Relaxed structures: YAl2Ge2

One point defect at a time was put into YAl2Ge2: Al vacancy; Y vacancy; Al-on-Y antisite. The perfect cell has 30 atoms. Its lattice was held, and the atoms relaxed.

A neutral Al vacancy in YAl2Ge2 (P-3m1), 30-atom cell, relaxed in PBEsol (GPAW):
{"group": "P31m", "cell": {"a": 7.359, "c": 13.067}, "sites": [["Al", "1a", 0, 0, 0.6769], ["Al", "2b", "1/3", "2/3", 0.1706], ["Al", "2b", "1/3", "2/3", 0.6794], ["Al", "3c", 0, 0.6656, 0.824], ["Al", "3c", 0, 0.6777, 0.3176], ["Ge", "1a", 0, 0, 0.3846], ["Ge", "1a", 0, 0, 0.8725], ["Ge", "2b", "1/3", "2/3", 0.3707], ["Ge", "2b", "1/3", "2/3", 0.8756], ["Ge", "3c", 0, 0.6662, 0.6282], ["Ge", "3c", 0, 0.6764, 0.1262], ["Y", "3c", 0, 0.33, 0.0033], ["Y", "3c", 0, 0.3339, 0.4994]]}

A neutral Y vacancy in YAl2Ge2 (P-3m1), 30-atom cell, relaxed in PBEsol (GPAW):
{"group": "P-31m", "cell": {"a": 7.359, "c": 13.067}, "sites": [["Al", "6k", 0, 0.3359, 0.3175], ["Al", "6k", 0, 0.3369, 0.8261], ["Ge", "6k", 0, 0.3256, 0.1206], ["Ge", "6k", 0, 0.332, 0.6267], ["Y", "1b", 0, 0, 0.5], ["Y", "2c", "1/3", "2/3", 0], ["Y", "2d", "1/3", "2/3", 0.5]]}

A neutral Al-on-Y antisite in YAl2Ge2 (P-3m1), 30-atom cell, relaxed in PBEsol (GPAW):
{"group": "P-31m", "cell": {"a": 7.359, "c": 13.067}, "sites": [["Al", "1a", 0, 0, 0], ["Al", "6k", 0, 0.3309, 0.3184], ["Al", "6k", 0, 0.3429, 0.8254], ["Ge", "6k", 0, 0.3198, 0.1199], ["Ge", "6k", 0, 0.3357, 0.628], ["Y", "1b", 0, 0, 0.5], ["Y", "2c", "1/3", "2/3", 0], ["Y", "2d", "1/3", "2/3", 0.5]]}
